Relaxed structures: Co2Al2Si

In Co2Al2Si, a fraction x of the Si atoms was replaced by Ge. Every composition used one cell of 10 atoms with 2 of these sites, and the atoms and the lattice relaxed.

Co2Al2Si (C2/m), relaxed in r2SCAN (our DFT code):
{"group": "C2/m", "cell": {"a": 6.691, "b": 3.86, "c": 4.904, "beta": 90.01}, "sites": [["Al", "4i", 0.1666, 0.5, 0.3556], ["Co", "4i", 0.1665, 0.5, 0.8619], ["Si", "2a", 0, 0, 0]]}

Co2Al2Si (C2/m), relaxed in PBEsol (our DFT code):
{"group": "C2/m", "cell": {"a": 6.683, "b": 3.855, "c": 4.906, "beta": 90.01}, "sites": [["Al", "4i", 0.1666, 0.5, 0.3564], ["Co", "4i", 0.1665, 0.5, 0.8623], ["Si", "2a", 0, 0, 0]]}

Co2Al2Si (C2/m), relaxed in N12 (VASP):
{"group": "C2/m", "cell": {"a": 6.655, "b": 3.839, "c": 4.918, "beta": 90.01}, "sites": [["Al", "4i", 0.1666, 0.5, 0.3579], ["Co", "4i", 0.1665, 0.5, 0.8602], ["Si", "2a", 0, 0, 0]]}

Co2Al2Si (C2/m), relaxed in HSE06 (our DFT code):
{"group": "C2/m", "cell": {"a": 6.653, "b": 3.836, "c": 4.894, "beta": 90.02}, "sites": [["Al", "4i", 0.1665, 0.5, 0.3538], ["Co", "4i", 0.1665, 0.5, 0.8622], ["Si", "2a", 0, 0, 0]]}

Co2Al2Si (C2/m), relaxed in HSE12 (our DFT code):
{"group": "C2/m", "cell": {"a": 6.631, "b": 3.824, "c": 4.882, "beta": 90.03}, "sites": [["Al", "4i", 0.1665, 0.5, 0.3529], ["Co", "4i", 0.1665, 0.5, 0.8625], ["Si", "2a", 0, 0, 0]]}

Co4Al4SiGe (C2/m), relaxed in PBEsol (our DFT code):
{"group": "C2/m", "cell": {"a": 11.91, "b": 3.896, "c": 6.756, "beta": 124.56}, "sites": [["Al", "4i", 0.1785, 0.5, 0.3484], ["Al", "4i", 0.1795, 0, 0.8429], ["Co", "4i", 0.0694, 0, 0.4063], ["Co", "4i", 0.0697, 0.5, 0.8989], ["Ge", "2a", 0, 0, 0], ["Si", "2d", 0, 0.5, 0.5]]}

Co4Al4SiGe (C2/m), relaxed in N12 (VASP):
{"group": "C2/m", "cell": {"a": 11.901, "b": 3.876, "c": 6.721, "beta": 124.38}, "sites": [["Al", "4i", 0.1791, 0.5, 0.3488], ["Al", "4i", 0.1801, 0, 0.8438], ["Co", "4i", 0.0703, 0, 0.4067], ["Co", "4i", 0.0707, 0.5, 0.9006], ["Ge", "2a", 0, 0, 0], ["Si", "2d", 0, 0.5, 0.5]]}

Co4Al4SiGe (C2/m), relaxed in HSE06 (our DFT code):
{"group": "C2/m", "cell": {"a": 11.868, "b": 3.879, "c": 6.73, "beta": 124.54}, "sites": [["Al", "4i", 0.1772, 0.5, 0.0071], ["Al", "4i", 0.1782, 0, 0.515], ["Co", "4i", 0.0696, 0, 0.7325], ["Co", "4i", 0.0697, 0.5, 0.2409], ["Ge", "2a", 0, 0, 0], ["Si", "2d", 0, 0.5, 0.5]]}

Co4Al4SiGe (C2/m), relaxed in HSE12 (our DFT code):
{"group": "C2/m", "cell": {"a": 11.834, "b": 3.867, "c": 6.709, "beta": 124.52}, "sites": [["Al", "4i", 0.1768, 0.5, 0.0066], ["Al", "4i", 0.1778, 0, 0.5146], ["Co", "4i", 0.0694, 0, 0.7323], ["Co", "4i", 0.0696, 0.5, 0.2408], ["Ge", "2a", 0, 0, 0], ["Si", "2d", 0, 0.5, 0.5]]}

Co2Al2Ge (C2/m), relaxed in r2SCAN (our DFT code):
{"group": "C2/m", "cell": {"a": 6.834, "b": 3.944, "c": 4.905, "beta": 90.0}, "sites": [["Al", "4i", 0.1666, 0.5, 0.3591], ["Co", "4i", 0.1666, 0.5, 0.8589], ["Ge", "2a", 0, 0, 0]]}

Co2Al2Ge (C2/m), relaxed in PBEsol (our DFT code):
{"group": "C2/m", "cell": {"a": 6.823, "b": 3.937, "c": 4.904, "beta": 90.0}, "sites": [["Al", "4i", 0.1666, 0.5, 0.3595], ["Co", "4i", 0.1666, 0.5, 0.8594], ["Ge", "2a", 0, 0, 0]]}
